Relaxed structures: Ti2Pt3

In Ti2Pt3, every Pt atom was replaced by Ni, Pd or Ag. Each began in the structure of Ti2Pt3, and the atoms and the lattice relaxed within its symmetry.

Ti2Pt3 (C2/m), relaxed in SOGGA (VASP):
{"group": "C2/m", "cell": {"a": 8.682, "b": 3.864, "c": 6.082, "beta": 133.14}, "sites": [["Pt", "2a", 0, 0, 0], ["Pt", "4i", 0.1998, 0, 0.6155], ["Ti", "4i", 0.081, 0.5, 0.7908]]}

Ti2Pt3 (C2/m), relaxed in r2SCAN+rVV10 (our DFT code):
{"group": "C2/m", "cell": {"a": 8.714, "b": 3.882, "c": 6.101, "beta": 132.54}, "sites": [["Pt", "2a", 0, 0, 0], ["Pt", "4i", 0.2009, 0, 0.621], ["Ti", "4i", 0.0791, 0.5, 0.7899]]}

Ti2Ni3 (C2/m), relaxed in SOGGA (VASP):
{"group": "C2/m", "cell": {"a": 8.121, "b": 3.595, "c": 5.755, "beta": 133.34}, "sites": [["Ni", "2a", 0, 0, 0], ["Ni", "4i", 0.1965, 0, 0.5979], ["Ti", "4i", 0.076, 0.5, 0.7938]]}

Ti2Pd3 (C2/m), relaxed in SOGGA (VASP):
{"group": "C2/m", "cell": {"a": 8.669, "b": 3.807, "c": 6.103, "beta": 132.92}, "sites": [["Pd", "2a", 0, 0, 0], ["Pd", "4i", 0.198, 0, 0.6089], ["Ti", "4i", 0.0788, 0.5, 0.7918]]}

Ti2Pd3 (C2/m), relaxed in r2SCAN+rVV10 (our DFT code):
{"group": "C2/m", "cell": {"a": 8.734, "b": 3.769, "c": 6.197, "beta": 132.35}, "sites": [["Pd", "2a", 0, 0, 0], ["Pd", "4i", 0.1973, 0, 0.6091], ["Ti", "4i", 0.0782, 0.5, 0.7908]]}

Ti2Ag3 (C2/m), spin-polarized, relaxed in PBEsol (our DFT code):
{"group": "C2/m", "cell": {"a": 9.183, "b": 3.92, "c": 6.439, "beta": 134.49}, "sites": [["Ag", "2a", 0, 0, 0], ["Ag", "4i", 0.099, 0.5, 0.4013], ["Ti", "4i", 0.2071, 0, 0.8082]]}

Ti2Ag3 (C2/m), spin-polarized, relaxed in SOGGA (VASP):
{"group": "C2/m", "cell": {"a": 9.13, "b": 3.916, "c": 6.405, "beta": 134.48}, "sites": [["Ag", "2a", 0, 0, 0], ["Ag", "4i", 0.0994, 0.5, 0.7974], ["Ti", "4i", 0.2068, 0, 0.6064]]}

Ti2Ag3 (C2/m), spin-polarized, relaxed in r2SCAN+rVV10 (our DFT code):
{"group": "C2/m", "cell": {"a": 9.087, "b": 4.033, "c": 6.406, "beta": 133.89}, "sites": [["Ag", "2a", 0, 0, 0], ["Ag", "4i", 0.0989, 0.5, 0.797], ["Ti", "4i", 0.2057, 0, 0.6061]]}

Ti2Ag3 (C2/m), spin-polarized, relaxed in HSE06 (our DFT code):
{"group": "C2/m", "cell": {"a": 9.169, "b": 4.071, "c": 6.494, "beta": 133.88}, "sites": [["Ag", "2a", 0, 0, 0], ["Ag", "4i", 0.0978, 0.5, 0.7953], ["Ti", "4i", 0.2043, 0, 0.6046]]}

Ti2Ni3 (C2/m), held on the lattice of Ti2Pt3, relaxed in r2SCAN (our DFT code):
{"group": "C2/m", "cell": {"a": 8.741, "b": 3.896, "c": 6.116, "beta": 132.47}, "sites": [["Ni", "2a", 0, 0, 0], ["Ni", "4i", 0.1986, 0, 0.6095], ["Ti", "4i", 0.0644, 0.5, 0.7948]]}

Ti2Ni3 (C2/m), held on the lattice of Ti2Pt3, relaxed in PBEsol (our DFT code):
{"group": "C2/m", "cell": {"a": 8.709, "b": 3.88, "c": 6.095, "beta": 133.01}, "sites": [["Ni", "2a", 0, 0, 0], ["Ni", "4i", 0.197, 0, 0.6033], ["Ti", "4i", 0.0644, 0.5, 0.7942]]}

Ti2Ni3 (C2/m), held on the lattice of Ti2Pt3, relaxed in SOGGA (VASP):
{"group": "C2/m", "cell": {"a": 8.683, "b": 3.865, "c": 6.083, "beta": 133.15}, "sites": [["Ni", "2a", 0, 0, 0], ["Ni", "4i", 0.1965, 0, 0.6015], ["Ti", "4i", 0.0656, 0.5, 0.7943]]}

Ti2Ni3 (C2/m), held on the lattice of Ti2Pt3, relaxed in r2SCAN+rVV10 (our DFT code):
{"group": "C2/m", "cell": {"a": 8.714, "b": 3.882, "c": 6.1, "beta": 132.54}, "sites": [["Ni", "2a", 0, 0, 0], ["Ni", "4i", 0.198, 0, 0.6071], ["Ti", "4i", 0.065, 0.5, 0.7943]]}

Ti2Ni3 (C2/m), held on the lattice of Ti2Pt3, relaxed in HSE06 (our DFT code):
{"group": "C2/m", "cell": {"a": 8.676, "b": 3.886, "c": 6.092, "beta": 132.06}, "sites": [["Ni", "2a", 0, 0, 0], ["Ni", "4i", 0.2031, 0, 0.6413], ["Ti", "4i", 0.0632, 0.5, 0.7977]]}
